Pb2AsF (Pma2)

Pb2AsF was modelled from Pb2NCl (Pma2; itself made from PbO by substitution) by replacing Cl by Br, then replacing Br by F, then replacing N by As.

The geometry is from rVV10 (our DFT code, 420 eV cutoff) under symmetry constraints.

Computing times, on virtual CPUs of a shared Intel Xeon (Granite Rapids) server
Method | k-points | One run
rVV10 (our DFT code) | 7×7×6 | 3.1 min on 1 CPU
HSE06 (our DFT code) | 4×4×4 | 3.6 min on 4 CPUs
One run is the wall time to compute the 8-atom cell from scratch, at fixed geometry with those k-points, plus any analysis of its bands, orbitals and charges, which differs between methods.

A machine-learned potential finds that this structure, once disturbed, distorts and gains at least 46 meV per atom. The density of states is a broadened average over interpolated bands, and can be 20% or more from the value at the Fermi level itself. The geometry comes from the rVV10 functional, which tends to make lattice constants too large, by up to about 3%.

Property | rVV10
Formation energy (eV/atom) | −0.744
Volume per atom (Å³) | 26.51
Density of states at E_F (states/eV per atom) | 0.35

It has no band gap in rVV10, and the states at the Fermi level are mainly Pb p and As p. Local-orbital LDA in the program SIESTA disagrees on the volume per atom, giving 23.72 Å³.

The crystal is orthorhombic (Pma2). Its primitive cell in POSCAR format:
Pb2AsF
1.0
5.4496 0 0
0 5.5771 0
0 0 6.9774
As F Pb
2 2 4
Direct
0.75 0.7504 0.8394
0.25 0.2496 0.8394
0.25 0.8141 0.2443
0.75 0.1859 0.2443
0.25 0.747 0.6787
0.75 0.7495 0.2375
0.25 0.2505 0.2375
0.75 0.253 0.6787